Cubic CaCo7O12 from first principles

CaCo7O12 was built from CaMn7O12 (Im-3) by replacing Mn by Co.

How was it computed?
The geometry is from PBEsol (VASP, 520 eV cutoff) under symmetry constraints. Values from the machine-learned potential PET-OMat-S follow a separate relaxation.

Computing times, on virtual CPUs of a shared Intel Xeon server
Method | k-points | One run
PBEsol (VASP) | 6×6×6 | 5.2 min on 4 CPUs
HLE17 (VASP) | 6×6×6 | 13 min on 8 CPUs
HSE06 (VASP) | 3×3×3 | 15 min on 16 CPUs
PET-OMat-S | n/a | under 1 s on 1 CPU
One run is the wall time to compute the 20-atom cell from scratch, at fixed geometry with those k-points, plus any analysis of its bands, orbitals and charges, which differs between methods.

Optical values are for the mean permittivity over polarisations, from direct transitions, broadened by 0.1 eV or more, and lack excitons, local fields and phonons. They have a k-mesh of their own (8×8×8), which can leave them a few per cent off. Free electrons have Gaussian fillings of 0.2 eV here, and an assumed damping of 0.1 eV. In tests on known metals, the reflectance of orange or red light was typically 5 points off, but up to 30 in coloured ones such as copper and gold. Where d or f shells are partly filled, semilocal DFT can put their empty levels several eV too low, or make an insulator a metal, and the spectrum is then far off. Bulk CaCo7O12 was computed with parallel spins. At its relaxed geometry under PBEsol, one antiparallel start ends about 45 meV per magnetic atom lower, so the moment, gap and stability given are not the ground state's.

What does the calculation predict?
Property | Method and value
Formation energy (eV/atom) | PBEsol gives −1.279
Spin moment per atom (μB) | PBEsol gives 0.35
Volume per atom (Å³) | PBEsol gives 8.72, PET-OMat-S gives 9.23
Reflectance at 589 nm (%) | PBEsol gives 47.3

It has no band gap in PBEsol, and the states at the Fermi level are mainly Co d and O p. HLE17 in the program VASP disagrees on the spin moment per atom, giving 0.64 μB. PBEsol+DMFT in the program w2dynamics has no result, as it moved more charge than its fixed density allows.

What is known of its stability?
At 0 K, PET-OMat-S finds no imaginary vibration at the zone centre.

Where are the atoms?
The crystal is cubic (Im-3). Its primitive cell in POSCAR format:
CaCo7O12
1.0
-3.5197 3.5197 3.5197
3.5197 -3.5197 3.5197
3.5197 3.5197 -3.5197
O Ca Co
12 1 7
Direct
0.1778 0.6882 0.866
0.8222 0.3118 0.134
0.8222 0.6882 0.5104
0.1778 0.3118 0.4896
0.3118 0.134 0.8222
0.6882 0.866 0.1778
0.3118 0.4896 0.1778
0.6882 0.5104 0.8222
0.4896 0.1778 0.3118
0.5104 0.8222 0.6882
0.134 0.8222 0.3118
0.866 0.1778 0.6882
0 0 0
0.5 0.5 0
0.5 0 0.5
0 0.5 0.5
0.5 0 0
0.5 0.5 0.5
0 0.5 0
0 0 0.5